Relaxed structures: BiAs2SbSe2Te4

In BiAs2SbSe2Te4, every Sb atom was replaced by P, Sc, Ga or In. Each began in the structure of BiAs2SbSe2Te4, and the atoms and the lattice relaxed within its symmetry.

BiAs2SbSe2Te4 (Pm), relaxed in r2SCAN+rVV10 (VASP):
{"group": "Pm", "cell": {"a": 7.251, "b": 4.103, "c": 19.954, "beta": 97.19}, "sites": [["As", "1a", 0.1991, 0, 0.6054], ["As", "1a", 0.2631, 0, 0.9114], ["As", "1a", 0.8011, 0, 0.4062], ["As", "1b", 0.7958, 0.5, 0.8795], ["Bi", "1b", 0.2942, 0.5, 0.3907], ["Bi", "1b", 0.711, 0.5, 0.5986], ["Sb", "1a", 0.6826, 0, 0.1011], ["Sb", "1b", 0.1924, 0.5, 0.0887], ["Se", "1a", 0.0795, 0, 0.3211], ["Se", "1a", 0.6377, 0, 0.8178], ["Se", "1b", 0.0972, 0.5, 0.8341], ["Se", "1b", 0.647, 0.5, 0.3332], ["Te", "1a", 0.3895, 0, 0.185], ["Te", "1a", 0.5121, 0, 0.4943], ["Te", "1a", 0.9344, 0, 0.6893], ["Te", "1a", 0.9854, 0, 0.9889], ["Te", "1b", 0.0126, 0.5, 0.4986], ["Te", "1b", 0.3856, 0.5, 0.6841], ["Te", "1b", 0.485, 0.5, 0.989], ["Te", "1b", 0.8947, 0.5, 0.1828]]}

BiAs2PSe2Te4 (Pm), relaxed in rev-vdW-DF2 (VASP):
{"group": "Pm", "cell": {"a": 7.118, "b": 4.053, "c": 19.277, "beta": 97.39}, "sites": [["As", "1a", 0.1902, 0, 0.6114], ["As", "1a", 0.2907, 0, 0.9169], ["As", "1a", 0.7845, 0, 0.4002], ["As", "1b", 0.8102, 0.5, 0.8903], ["Bi", "1b", 0.2815, 0.5, 0.3783], ["Bi", "1b", 0.7028, 0.5, 0.6004], ["P", "1a", 0.6969, 0, 0.1084], ["P", "1b", 0.2182, 0.5, 0.0858], ["Se", "1a", 0.067, 0, 0.3008], ["Se", "1a", 0.6271, 0, 0.8238], ["Se", "1b", 0.1042, 0.5, 0.8336], ["Se", "1b", 0.6291, 0.5, 0.3192], ["Te", "1a", 0.0089, 0, 0.0008], ["Te", "1a", 0.4023, 0, 0.1746], ["Te", "1a", 0.4945, 0, 0.4894], ["Te", "1a", 0.9184, 0, 0.6992], ["Te", "1b", 0.0025, 0.5, 0.4949], ["Te", "1b", 0.3838, 0.5, 0.6941], ["Te", "1b", 0.4952, 0.5, 0.0021], ["Te", "1b", 0.892, 0.5, 0.176]]}

BiAs2ScSe2Te4 (Pm), relaxed in rev-vdW-DF2 (VASP):
{"group": "Pm", "cell": {"a": 7.111, "b": 4.081, "c": 19.759, "beta": 96.69}, "sites": [["As", "1a", 0.2017, 0, 0.5999], ["As", "1a", 0.291, 0, 0.8987], ["As", "1a", 0.8125, 0, 0.3967], ["As", "1b", 0.794, 0.5, 0.8967], ["Bi", "1b", 0.3004, 0.5, 0.3934], ["Bi", "1b", 0.7083, 0.5, 0.6055], ["Sc", "1a", 0.6892, 0, 0.0913], ["Sc", "1b", 0.1948, 0.5, 0.0924], ["Se", "1a", 0.0744, 0, 0.3184], ["Se", "1a", 0.6087, 0, 0.8299], ["Se", "1b", 0.1071, 0.5, 0.8323], ["Se", "1b", 0.6451, 0.5, 0.3264], ["Te", "1a", 0.3875, 0, 0.174], ["Te", "1a", 0.498, 0, 0.5002], ["Te", "1a", 0.9277, 0, 0.6955], ["Te", "1a", 0.9977, 0, 0.9958], ["Te", "1b", 0.0071, 0.5, 0.5], ["Te", "1b", 0.3743, 0.5, 0.6876], ["Te", "1b", 0.4952, 0.5, 0.9958], ["Te", "1b", 0.8852, 0.5, 0.1695]]}

BiAs2GaSe2Te4 (Pm), relaxed in rev-vdW-DF2 (VASP):
{"group": "Pm", "cell": {"a": 7.235, "b": 4.06, "c": 19.318, "beta": 99.01}, "sites": [["As", "1a", 0.2096, 0, 0.6114], ["As", "1a", 0.2885, 0, 0.9031], ["As", "1a", 0.7897, 0, 0.4002], ["As", "1b", 0.7949, 0.5, 0.8963], ["Bi", "1b", 0.2785, 0.5, 0.3847], ["Bi", "1b", 0.7169, 0.5, 0.6026], ["Ga", "1a", 0.6522, 0, 0.0985], ["Ga", "1b", 0.1556, 0.5, 0.1006], ["Se", "1a", 0.0571, 0, 0.3101], ["Se", "1a", 0.635, 0, 0.8232], ["Se", "1b", 0.1295, 0.5, 0.8302], ["Se", "1b", 0.6253, 0.5, 0.3226], ["Te", "1a", 0.0303, 0, 0.9945], ["Te", "1a", 0.365, 0, 0.1722], ["Te", "1a", 0.5079, 0, 0.4941], ["Te", "1a", 0.947, 0, 0.7], ["Te", "1b", 0.0132, 0.5, 0.4987], ["Te", "1b", 0.4081, 0.5, 0.6948], ["Te", "1b", 0.5351, 0.5, 0.9931], ["Te", "1b", 0.8606, 0.5, 0.1692]]}

BiAs2InSe2Te4 (Pm), relaxed in rev-vdW-DF2 (VASP):
{"group": "Pm", "cell": {"a": 7.326, "b": 4.138, "c": 19.347, "beta": 98.87}, "sites": [["As", "1a", 0.2103, 0, 0.608], ["As", "1a", 0.2766, 0, 0.8981], ["As", "1a", 0.7979, 0, 0.4007], ["As", "1b", 0.79, 0.5, 0.8903], ["Bi", "1b", 0.2845, 0.5, 0.3914], ["Bi", "1b", 0.7149, 0.5, 0.6045], ["In", "1a", 0.6597, 0, 0.0963], ["In", "1b", 0.1704, 0.5, 0.0987], ["Se", "1a", 0.0598, 0, 0.3178], ["Se", "1a", 0.6316, 0, 0.8198], ["Se", "1b", 0.1169, 0.5, 0.827], ["Se", "1b", 0.6323, 0.5, 0.3274], ["Te", "1a", 0.0208, 0, 0.9886], ["Te", "1a", 0.3746, 0, 0.1812], ["Te", "1a", 0.5073, 0, 0.4976], ["Te", "1a", 0.947, 0, 0.697], ["Te", "1b", 0.0142, 0.5, 0.5016], ["Te", "1b", 0.4014, 0.5, 0.693], ["Te", "1b", 0.5204, 0.5, 0.9863], ["Te", "1b", 0.8695, 0.5, 0.1747]]}

BiAs2GaSe2Te4 (Pm), held on the lattice of BiAs2SbSe2Te4, relaxed in r2SCAN+rVV10 (VASP):
{"group": "Pm", "cell": {"a": 7.25, "b": 4.104, "c": 19.951, "beta": 97.18}, "sites": [["As", "1a", 0.2151, 0, 0.6066], ["As", "1a", 0.2707, 0, 0.9047], ["As", "1a", 0.8168, 0, 0.4044], ["As", "1b", 0.7847, 0.5, 0.8982], ["Bi", "1b", 0.3032, 0.5, 0.392], ["Bi", "1b", 0.723, 0.5, 0.5999], ["Ga", "1a", 0.6285, 0, 0.093], ["Ga", "1b", 0.131, 0.5, 0.095], ["Se", "1a", 0.0846, 0, 0.322], ["Se", "1a", 0.6457, 0, 0.8302], ["Se", "1b", 0.1284, 0.5, 0.8365], ["Se", "1b", 0.6596, 0.5, 0.3337], ["Te", "1a", 0.0174, 0, 0.9938], ["Te", "1a", 0.3359, 0, 0.1622], ["Te", "1a", 0.5224, 0, 0.4965], ["Te", "1a", 0.9485, 0, 0.6913], ["Te", "1b", 0.0272, 0.5, 0.5005], ["Te", "1b", 0.4013, 0.5, 0.6861], ["Te", "1b", 0.5219, 0.5, 0.9924], ["Te", "1b", 0.834, 0.5, 0.1608]]}

BiAs2GaSe2Te4 (Pm), held on the lattice of BiAs2SbSe2Te4, relaxed in rev-vdW-DF2 (VASP):
{"group": "Pm", "cell": {"a": 7.223, "b": 4.142, "c": 19.555, "beta": 97.1}, "sites": [["As", "1a", 0.2163, 0, 0.6116], ["As", "1a", 0.2793, 0, 0.9012], ["As", "1a", 0.818, 0, 0.4045], ["As", "1b", 0.7863, 0.5, 0.8947], ["Bi", "1b", 0.305, 0.5, 0.3895], ["Bi", "1b", 0.7228, 0.5, 0.6039], ["Ga", "1a", 0.634, 0, 0.0949], ["Ga", "1b", 0.135, 0.5, 0.095], ["Se", "1a", 0.0854, 0, 0.3171], ["Se", "1a", 0.6331, 0, 0.8237], ["Se", "1b", 0.1268, 0.5, 0.8302], ["Se", "1b", 0.6597, 0.5, 0.33], ["Te", "1a", 0.0114, 0, 0.991], ["Te", "1a", 0.3372, 0, 0.1655], ["Te", "1a", 0.5207, 0, 0.4978], ["Te", "1a", 0.9433, 0, 0.699], ["Te", "1b", 0.0281, 0.5, 0.5015], ["Te", "1b", 0.4029, 0.5, 0.6936], ["Te", "1b", 0.5174, 0.5, 0.9908], ["Te", "1b", 0.8373, 0.5, 0.1646]]}
